Monoclinic In3Ga2AlP6 from first principles

The starting structure is that of InP (F-43m), with 1/6 of the In replaced by Al and 1/3 of the In replaced by Ga in one ordered arrangement.

Method
Structure relaxed by LDA in the program VASP. Also run on that structure: the hybrid HSE06@PBE (GPAW). Relaxed separately: the machine-learned potential PET-OMAD-S.

Computing times, on virtual CPUs of a shared server
Method | k-points | One run
LDA (VASP) | 7×4×7 | not given
HSE06@PBE (GPAW) | 4×2×4 | 7.3 min on 4 CPUs
PET-OMAD-S | n/a | under 1 s on 1 CPU
One run is the wall time to compute the 12-atom cell from scratch, at fixed geometry with those k-points, plus any analysis of its bands, orbitals and charges, which differs between methods.

The formation energy's elemental references include orthorhombic P.

Structure
{"space_group": "Cm (No. 8)", "abc_angstrom": [20.677, 3.971, 6.89], "angles": [90, 109.36, 90], "sites": [["Al", "2a", 0.6647, 0, 0.3291], ["P", "2a", 0.6317, 0, 0.6322], ["P", "2a", 0.2838, 0, 0.952], ["P", "2a", 0.9606, 0, 0.278], ["P", "2a", 0.1247, 0, 0.1243], ["P", "2a", 0.7854, 0, 0.4506], ["P", "2a", 0.4624, 0, 0.8107], ["Ga", "2a", 0.0033, 0, 0.0028], ["Ga", "2a", 0.1648, 0, 0.8341], ["In", "2a", 0.3327, 0, 0.6687], ["In", "2a", 0.5032, 0, 0.5042], ["In", "2a", 0.8325, 0, 0.1633]]}

Properties
Property | Method and value
Band gap (eV) | LDA gives 1.04, HSE06@PBE gives 1.97
Formation energy (eV/atom) | LDA gives −0.319, PET-OMAD-S gives −0.303
Volume per atom (Å³) | LDA gives 22.24, PET-OMAD-S gives 22.75
Bulk modulus (GPa) | PET-OMAD-S gives 72

In LDA the gap is direct; the valence edge is mainly P p; the conduction edge is mainly P s and Ga s. The tight-binding model GFN1-xTB has no result, as it failed a test of convergence.

Stability
At 0 K, PET-OMAD-S finds no imaginary vibration in a supercell of 48 atoms.